Crystal record: PbSrZr2O6 (Fm-3m)

PbSrZr2O6 was built from BaSrTi2O6 (I-42m; itself made from SrTiO3 by substitution) by replacing Ba by Pb, then replacing Ti by Zr.

The geometry is from LDA (VASP, 520 eV cutoff) under symmetry constraints. Single-point runs followed with the hybrid PBEsol0 (VASP). Values from the machine-learned potential SevenNet-0 follow a separate relaxation.

Computing times, on virtual CPUs of a shared server
Method | k-points | One run
LDA (VASP) | 6×6×6 | 74 s on 1 CPU
r2SCAN (VASP) | 6×6×6 | 2.6 min on 2 CPUs
PBEsol0 (VASP) | 3×3×3 | 7.2 min on 2 CPUs
SevenNet-0 | n/a | under 1 s on 1 CPU
One run is the wall time to compute the 10-atom cell from scratch, at fixed geometry with those k-points, plus any analysis of its bands, orbitals and charges, which differs between methods.

A machine-learned potential finds that this structure, once disturbed, distorts and gains at least 46 meV per atom. The PBEsol0 k-mesh misses a band edge, which was reached by a step of 0.67 eV along the LDA bands. Spin-orbit coupling is left out of the properties listed below, though the crystal holds Pb.

The crystal is cubic (Fm-3m). Its primitive cell in POSCAR format:
PbSrZr2O6
1.0
-4.1087 2.9053 2.9053
-4.1087 -2.9053 -2.9053
4.1087 -2.9053 2.9053
O Zr Sr Pb
6 2 1 1
Direct
0.5 0.5 0.5
0 0.5 0
0.5 0 0
0 0 0.5
0.5 0 0.5
0 0.5 0.5
0.75 0.25 0.5
0.25 0.75 0.5
0 0 0
0.5 0.5 0

At 0 K, LDA finds it unstable, with imaginary vibration at the zone centre (down to 194i cm⁻¹).

Property | LDA | PBEsol0 | SevenNet-0
Band gap (eV) | 2.98 | 5.06 | n/a
Formation energy (eV/atom) | −3.220 | n/a | −2.819
Volume per atom (Å³) | 13.87 | n/a | 14.85
Bulk modulus (GPa) | 180 | n/a | 159
Harmonic-mean electron mass (m_e) | 0.362 | n/a | n/a

In LDA the gap is indirect; the valence edge is mainly O p; the conduction edge is mainly Pb p.